Computed properties of TiTa2NbC3 (R3m)

This crystal was derived from ZrTa2NbC3 (R3m; itself made from Nb4C3 by substitution) by replacing Zr by Al, then replacing Al by Ti.

The geometry is from PBEsol (VASP, 520 eV cutoff) under symmetry constraints. Values from the machine-learned potential PET-OMAD-S follow a separate relaxation.

Computing times, on virtual CPUs of a shared server
Method | k-points | One run
PBEsol (VASP) | 14×14×14 | 4.5 min on 2 CPUs
r2SCAN (VASP) | 14×14×14 | 3.9 min on 6 CPUs
PET-OMAD-S | n/a | under 1 s on 1 CPU
One run is the wall time to compute the 7-atom cell from scratch, at fixed geometry with those k-points, plus any analysis of its bands, orbitals and charges, which differs between methods.

A machine-learned potential finds that this structure, once disturbed, distorts and gains at least 49 meV per atom. The density of states is a broadened average over interpolated bands, and can be 20% or more from the value at the Fermi level itself. The formation energy's elemental references include diamond-cubic C.

data_TiTa2NbC3
_symmetry_space_group_name_H-M 'R3m'
_symmetry_Int_Tables_number 160
_cell_length_a 3.093
_cell_length_b 3.093
_cell_length_c 30.072
_cell_angle_alpha 90
_cell_angle_beta 90
_cell_angle_gamma 120
loop_
_atom_site_label
_atom_site_fract_x
_atom_site_fract_y
_atom_site_fract_z
C1 0 0 0.2491
C2 0 0 0.9988
C3 0 0 0.7516
Ti1 0 0 0.6243
Nb1 0 0 0.1251
Ta1 0 0 0.3748
Ta2 0 0 0.8762

At 0 K, PET-OMAD-S finds it unstable against strain.

Property | Method and value
Formation energy (eV/atom) | PBEsol gives −0.709, PET-OMAD-S gives −0.727
Volume per atom (Å³) | PBEsol gives 11.87, PET-OMAD-S gives 11.90
Density of states at E_F (states/eV per atom) | PBEsol gives 0.59

It has no band gap in PBEsol, and the states at the Fermi level are mainly Ta d and Nb d.